Relaxed structures: CaPtSiGe2

In CaPtSiGe2, one Ca atom in 5 was replaced by Sc or Cd. All runs used one cell of 25 atoms, in which the atoms and the lattice relaxed.

CaPtSiGe2 (I4mm), relaxed in r2SCAN+SOC:
{"group": "I4mm", "cell": {"a": 4.377, "c": 9.896}, "sites": [["Ca", "2a", 0, 0, 0.9991], ["Ge", "4b", 0, 0.5, 0.2415], ["Pt", "2a", 0, 0, 0.3647], ["Si", "2a", 0, 0, 0.5993]]}

CaPtSiGe2 (I4mm), relaxed in HSE06:
{"group": "I4mm", "cell": {"a": 4.351, "c": 10.022}, "sites": [["Ca", "2a", 0, 0, 0.9994], ["Ge", "4b", 0, 0.5, 0.2414], ["Pt", "2a", 0, 0, 0.366], ["Si", "2a", 0, 0, 0.598]]}

CaPtSiGe2 (I4mm), relaxed in HISS:
{"group": "I4mm", "cell": {"a": 4.326, "c": 10.016}, "sites": [["Ca", "2a", 0, 0, 0.9996], ["Ge", "4b", 0, 0.5, 0.2414], ["Pt", "2a", 0, 0, 0.3661], ["Si", "2a", 0, 0, 0.5978]]}

Sc substituting for Ca in CaPtSiGe2 (I4mm), 1 in 5, relaxed in r2SCAN:
{"group": "I4", "cell": {"a": 9.749, "c": 9.876}, "sites": [["Ca", "8c", 0.0986, 0.3003, 0.4973], ["Ge", "4b", 0, 0.5, 0.2419], ["Ge", "8c", 0.0989, 0.8032, 0.7387], ["Ge", "8c", 0.1019, 0.7987, 0.2412], ["Pt", "2a", 0, 0, 0.3596], ["Pt", "8c", 0.0975, 0.2959, 0.8656], ["Sc", "2a", 0, 0, 0.024], ["Si", "2a", 0, 0, 0.594], ["Si", "8c", 0.0984, 0.2979, 0.0997]]}

Sc substituting for Ca in CaPtSiGe2 (I4mm), 1 in 5, relaxed in PBEsol:
{"group": "I4", "cell": {"a": 9.702, "c": 9.847}, "sites": [["Ca", "8c", 0.0989, 0.3004, 0.4976], ["Ge", "4b", 0, 0.5, 0.2418], ["Ge", "8c", 0.0989, 0.8029, 0.7385], ["Ge", "8c", 0.1016, 0.7987, 0.241], ["Pt", "2a", 0, 0, 0.3599], ["Pt", "8c", 0.0977, 0.2961, 0.8658], ["Sc", "2a", 0, 0, 0.022], ["Si", "2a", 0, 0, 0.5941], ["Si", "8c", 0.0986, 0.2979, 0.0998]]}

Sc substituting for Ca in CaPtSiGe2 (I4mm), 1 in 5, relaxed in r2SCAN+SOC:
{"group": "I4", "cell": {"a": 9.746, "c": 9.864}, "sites": [["Ca", "8c", 0.0987, 0.3003, 0.4975], ["Ge", "4b", 0, 0.5, 0.2421], ["Ge", "8c", 0.0989, 0.8032, 0.7389], ["Ge", "8c", 0.102, 0.7988, 0.2414], ["Pt", "2a", 0, 0, 0.3592], ["Pt", "8c", 0.0976, 0.296, 0.8653], ["Sc", "2a", 0, 0, 0.0237], ["Si", "2a", 0, 0, 0.5938], ["Si", "8c", 0.0983, 0.298, 0.0995]]}

Sc substituting for Ca in CaPtSiGe2 (I4mm), 1 in 5, relaxed in HSE06:
{"group": "I4", "cell": {"a": 9.707, "c": 9.945}, "sites": [["Ca", "8c", 0.0987, 0.3004, 0.4975], ["Ge", "4b", 0, 0.5, 0.242], ["Ge", "8c", 0.099, 0.8031, 0.7385], ["Ge", "8c", 0.1023, 0.7986, 0.2418], ["Pt", "2a", 0, 0, 0.3598], ["Pt", "8c", 0.0971, 0.2955, 0.8663], ["Sc", "2a", 0, 0, 0.0235], ["Si", "2a", 0, 0, 0.5927], ["Si", "8c", 0.0979, 0.2976, 0.0987]]}

Sc substituting for Ca in CaPtSiGe2 (I4mm), 1 in 5, relaxed in HISS:
{"group": "I4", "cell": {"a": 9.656, "c": 9.93}, "sites": [["Ca", "8c", 0.0986, 0.3003, 0.4976], ["Ge", "4b", 0, 0.5, 0.242], ["Ge", "8c", 0.0991, 0.8033, 0.7382], ["Ge", "8c", 0.1028, 0.7985, 0.2417], ["Pt", "2a", 0, 0, 0.3594], ["Pt", "8c", 0.0968, 0.2952, 0.8664], ["Sc", "2a", 0, 0, 0.0251], ["Si", "2a", 0, 0, 0.5922], ["Si", "8c", 0.0976, 0.2978, 0.0986]]}

Cd substituting for Ca in CaPtSiGe2 (I4mm), 1 in 5, relaxed in r2SCAN:
{"group": "I4", "cell": {"a": 9.646, "c": 10.17}, "sites": [["Ca", "8c", 0.0993, 0.3002, 0.5006], ["Cd", "2a", 0, 0, 0.9519], ["Ge", "4b", 0, 0.5, 0.2454], ["Ge", "8c", 0.1011, 0.8008, 0.2445], ["Ge", "8c", 0.1029, 0.7964, 0.7371], ["Pt", "2a", 0, 0, 0.3733], ["Pt", "8c", 0.0973, 0.295, 0.871], ["Si", "2a", 0, 0, 0.6007], ["Si", "8c", 0.0948, 0.2935, 0.1004]]}

Cd substituting for Ca in CaPtSiGe2 (I4mm), 1 in 5, relaxed in PBEsol:
{"group": "I4", "cell": {"a": 9.591, "c": 10.153}, "sites": [["Ca", "8c", 0.0993, 0.3002, 0.5008], ["Cd", "2a", 0, 0, 0.9531], ["Ge", "4b", 0, 0.5, 0.2449], ["Ge", "8c", 0.1009, 0.8008, 0.2445], ["Ge", "8c", 0.1028, 0.7965, 0.7369], ["Pt", "2a", 0, 0, 0.374], ["Pt", "8c", 0.0974, 0.2952, 0.8711], ["Si", "2a", 0, 0, 0.601], ["Si", "8c", 0.0947, 0.2932, 0.1]]}

Cd substituting for Ca in CaPtSiGe2 (I4mm), 1 in 5, relaxed in r2SCAN+SOC:
{"group": "I4", "cell": {"a": 9.65, "c": 10.144}, "sites": [["Ca", "8c", 0.0993, 0.3002, 0.5009], ["Cd", "2a", 0, 0, 0.9517], ["Ge", "4b", 0, 0.5, 0.2457], ["Ge", "8c", 0.101, 0.8008, 0.2446], ["Ge", "8c", 0.1028, 0.7963, 0.7375], ["Pt", "2a", 0, 0, 0.3727], ["Pt", "8c", 0.0975, 0.2952, 0.8706], ["Si", "2a", 0, 0, 0.6004], ["Si", "8c", 0.095, 0.2935, 0.1001]]}

Cd substituting for Ca in CaPtSiGe2 (I4mm), 1 in 5, relaxed in HSE06:
{"group": "I4", "cell": {"a": 9.575, "c": 10.302}, "sites": [["Ca", "8c", 0.0992, 0.3002, 0.4998], ["Cd", "2a", 0, 0, 0.9529], ["Ge", "4b", 0, 0.5, 0.2452], ["Ge", "8c", 0.1011, 0.8008, 0.2448], ["Ge", "8c", 0.1029, 0.7967, 0.7374], ["Pt", "2a", 0, 0, 0.3747], ["Pt", "8c", 0.0971, 0.2949, 0.8725], ["Si", "2a", 0, 0, 0.5993], ["Si", "8c", 0.0948, 0.293, 0.0989]]}

Cd substituting for Ca in CaPtSiGe2 (I4mm), 1 in 5, relaxed in HISS:
{"group": "I4", "cell": {"a": 9.504, "c": 10.322}, "sites": [["Ca", "8c", 0.099, 0.3002, 0.4994], ["Cd", "2a", 0, 0, 0.9504], ["Ge", "4b", 0, 0.5, 0.2454], ["Ge", "8c", 0.1014, 0.8008, 0.2452], ["Ge", "8c", 0.1031, 0.7967, 0.7371], ["Pt", "2a", 0, 0, 0.3753], ["Pt", "8c", 0.0966, 0.2944, 0.8734], ["Si", "2a", 0, 0, 0.5988], ["Si", "8c", 0.0943, 0.2926, 0.0989]]}
